Relaxed structures: Y2Sc2Al3N7

The amount of O in Y2Sc2Al3N7 was varied, by putting it in place of one N atom (next to 6 Al) in cells of 42 and 14 atoms. In each cell the atoms and the lattice relaxed.

O substituting for N (next to 6 Al) in Y2Sc2Al3N7 (R-3m), 4.76% O, relaxed in PBE (Quantum ESPRESSO):
42
Lattice="-2.7373 -0.0047 4.7408 -5.4659 -0.0016 0.005 1.8168 -18.0323 0.0131" pbc="T T T"
N -0.006 -7.892 0.01
Sc -3.652 -6.594 0.014
N -1.83 -5.268 0.013
Y -0.008 -3.795 0.012
N -3.666 -2.263 0.018
Al -1.95 -1.257 0.019
N -2.683 -0.003 1.481
N -2.745 -15.794 1.569
Y -0.916 -14.204 1.579
N -4.556 -12.774 1.586
Sc -2.733 -11.446 1.581
N -0.913 -10.149 1.583
Al -4.559 -9.021 1.592
N -2.74 -7.896 1.592
Sc -0.917 -6.595 1.588
N -4.562 -5.27 1.596
Y -2.74 -3.847 1.598
N -0.906 -2.239 1.568
Al -4.622 -16.769 1.702
Al -4.509 -1.26 1.703
Al -1.848 -16.829 3.131
Al -1.8 -1.2 3.116
N -5.408 -0.005 3.069
N -5.465 -15.738 3.162
Y -3.64 -14.206 3.167
N -1.822 -12.773 3.161
Sc -5.467 -11.448 3.165
N -3.647 -10.151 3.166
Al -1.828 -9.022 3.165
N -5.475 -7.899 3.174
Sc -3.653 -6.596 3.174
N -1.832 -5.273 3.173
Y -5.481 -3.849 3.176
N -3.65 -2.266 3.187
O -6.212 -17.99 4.453
N -2.716 -15.796 4.746
Y -6.379 -14.243 4.746
N -4.559 -12.775 4.741
Sc -2.733 -11.448 4.742
N -6.382 -10.154 4.747
Al -4.563 -9.024 4.749
Al -4.518 -16.831 4.75

O substituting for N (next to 6 Al) in Y2Sc2Al3N7 (R-3m), 14.3% O, relaxed in PBE (Quantum ESPRESSO):
14
Lattice="-2.7362 -0.1359 1.5777 2.7379 0 1.5807 1.3679 18.5142 -2.3692" pbc="T T T"
Y 0.966 14.425 -1.685
N 0.211 8.055 -0.377
Al 2.007 9.231 -0.328
Sc 0.122 11.615 -0.224
N 1.914 12.972 -0.166
N 0.008 16.2 -0.027
Al 1.816 16.926 0.004
Al -0.538 1.338 0.92
N 1.263 2.343 0.962
N -0.636 5.342 1.089
Sc 1.156 6.715 1.147
N 1.068 10.261 1.299
O 0.404 0.19 2.45
Y 0.313 3.875 2.607
